Relaxed structures: AgF

Biaxial strain was applied to AgF in the (110) plane. Positive strain is tensile. The atoms and the rest of the lattice relaxed, so that the only stress is the imposed one.

AgF (Fm-3m), -1% biaxial strain in the (110) plane, relaxed in PBEsol (Quantum ESPRESSO):
{"group": "Immm", "cell": {"a": 3.416, "b": 3.523, "c": 4.831}, "sites": [["Ag", "2a", 0, 0, 0], ["F", "2c", 0, 0, 0.5]]}

AgF (Fm-3m), -0.5% biaxial strain in the (110) plane, relaxed in PBEsol (Quantum ESPRESSO):
{"group": "Immm", "cell": {"a": 3.433, "b": 3.487, "c": 4.855}, "sites": [["Ag", "2a", 0, 0, 0], ["F", "2c", 0, 0, 0.5]]}

AgF (Fm-3m), +0.5% biaxial strain in the (110) plane, relaxed in PBEsol (Quantum ESPRESSO):
{"group": "Immm", "cell": {"a": 3.412, "b": 3.468, "c": 4.904}, "sites": [["Ag", "2a", 0, 0, 0], ["F", "2c", 0, 0, 0.5]]}

AgF (Fm-3m), +1% biaxial strain in the (110) plane, relaxed in PBEsol (Quantum ESPRESSO):
{"group": "Immm", "cell": {"a": 3.374, "b": 3.485, "c": 4.928}, "sites": [["Ag", "2a", 0, 0, 0], ["F", "2c", 0, 0, 0.5]]}

AgF (Fm-3m), +1% biaxial strain in the (110) plane, other dimensions held, relaxed in PBEsol (Quantum ESPRESSO):
{"group": "Immm", "cell": {"a": 3.45, "b": 3.485, "c": 4.928}, "sites": [["Ag", "2a", 0, 0, 0], ["F", "2c", 0, 0, 0.5]]}
